Computed properties of Ta2AuAl (P4/mmm)

The starting structure is a calculated one from the Alexandria database (agm003168309).

How was it computed?
The geometry is from r2SCAN (our DFT code, 500 eV cutoff) under symmetry constraints. Values from the hybrid HSE06 (our DFT code) follow a separate relaxation.

Computing times, on virtual CPUs of a shared AMD EPYC server
Method | k-points | One run
r2SCAN (our DFT code) | 13×13×5 | 30 s on 1 CPU
OFR2 (VASP) | 13×13×5 | not given
rSCAN (VASP) | 13×13×5 | not given
HSE06 (our DFT code) | 11×11×4 | 44 s on 2 CPUs
HSEsol (our DFT code) | 11×11×4 | 50 s on 2 CPUs
One run is the wall time to compute the 4-atom cell from scratch, at fixed geometry with those k-points, plus any analysis of its bands, orbitals and charges, which differs between methods.

The plasma energy is the unscreened one, from the bands' slopes on the Fermi surface, which was sampled on a fine grid of its own, and not on the k-mesh. It is not the plasmon's energy, which is shifted by transitions between bands. Among metals that have been measured, Drude fits to optical data mostly come within 10% of such values for simple and noble metals. They are up to about 40% lower for transition metals and their compounds, and lower still for strongly correlated ones. The mean over directions is a root mean square, and can be far from the value in any one direction: here the values in the basal plane and along c differ by a factor of up to 2.5. Spin-orbit coupling can matter with Au and Ta: in tests on metals with 5d elements, it lowered the plasma energy by 5% typically and 17% at most. The resistivity is only the part that phonons cause in a perfect, ordered crystal, by the Boltzmann equation with harmonic phonons and no thermal expansion. In tests, half of 74 compounds measured 1.1 to 2 times r2SCAN's value, or 1.2 to 2.1 times PBEsol's, in part from their defects. A quarter measured more, carbides often several times as much, and a few about a third less than was computed. Spin-orbit coupling is left out, and can matter with Au or Ta: in tests with Ta, W, Re, Ir and Pt, leaving it out put the resistivity 4 to 36% low. The mean over directions is the inverse of the mean conductivity, and is near a polycrystal's value. HSE06 tends to make a metal's bands too wide and its moments too large, so a GGA is often nearer to measurement.

Where are the atoms?
The crystal is tetragonal (P4/mmm). Its primitive cell in extended XYZ format, in Å:
4
Lattice="2.8592 0 0 0 2.8592 0 0 0 8.2143" pbc="T T T"
Al 1.43 1.43 4.107
Ta 0 0 2.155
Ta 0 0 6.059
Au 1.43 1.43 0

What is known of its stability?
At 0 K, r2SCAN finds no imaginary vibration in a supercell of 200 atoms.

What does the calculation predict?
Property | Method and value
Formation energy (eV/atom) | r2SCAN gives −0.199, HSE06 gives −0.211
Volume per atom (Å³) | r2SCAN gives 16.79, HSE06 gives 16.79
Resistivity from phonons at 300 K (mean over directions), in μΩ cm | r2SCAN gives 19.6
Drude plasma energy (mean over directions), in eV | r2SCAN gives 4.66

It has no band gap in r2SCAN, and the states at the Fermi level are mainly Ta d. It has none in HSE06 or HSEsol either. With denser meshes of phonons and over the Fermi surface, r2SCAN gives a resistivity from phonons at 300 K (mean over directions) of 21.3 μΩ cm.